Relaxed structures: HfSnS2Se2

Biaxial strain was applied to HfSnS2Se2 in the (100) plane. Positive strain is tensile. Indices refer to the conventional cell of the ordered crystal (P2/m). The atoms and the rest of the lattice relaxed, so that the only stress is the imposed one.

HfSnS2Se2 (P2/m), -1.5% biaxial strain in the (100) plane, relaxed in PBE+D3(BJ) (VASP):
{"group": "P2/m", "cell": {"a": 6.04, "b": 3.645, "c": 6.37, "beta": 91.64}, "sites": [["Hf", "1f", 0, 0.5, 0.5], ["S", "2n", 0.2416, 0.5, 0.1786], ["Se", "2m", 0.2745, 0, 0.6671], ["Sn", "1a", 0, 0, 0]]}

HfSnS2Se2 (P2/m), +1.5% biaxial strain in the (100) plane, relaxed in PBE+D3(BJ) (VASP):
{"group": "P2/m", "cell": {"a": 5.841, "b": 3.756, "c": 6.564, "beta": 91.69}, "sites": [["Hf", "1f", 0, 0.5, 0.5], ["S", "2n", 0.2414, 0.5, 0.1789], ["Se", "2m", 0.2742, 0, 0.6665], ["Sn", "1a", 0, 0, 0]]}

HfSnS2Se2 (P2/m), +3% biaxial strain in the (100) plane, relaxed in PBE+D3(BJ) (VASP):
{"group": "P2/m", "cell": {"a": 5.776, "b": 3.811, "c": 6.66, "beta": 91.38}, "sites": [["Hf", "1f", 0, 0.5, 0.5], ["S", "2n", 0.2398, 0.5, 0.1795], ["Se", "2m", 0.2731, 0, 0.6654], ["Sn", "1a", 0, 0, 0]]}

HfSnS2Se2 (P2/m), +3% biaxial strain in the (100) plane, other dimensions held, relaxed in PBE+D3(BJ) (VASP):
{"group": "P2/m", "cell": {"a": 5.917, "b": 3.811, "c": 6.661, "beta": 91.82}, "sites": [["Hf", "1f", 0, 0.5, 0.5], ["S", "2n", 0.235, 0.5, 0.1806], ["Se", "2m", 0.2677, 0, 0.6667], ["Sn", "1a", 0, 0, 0]]}
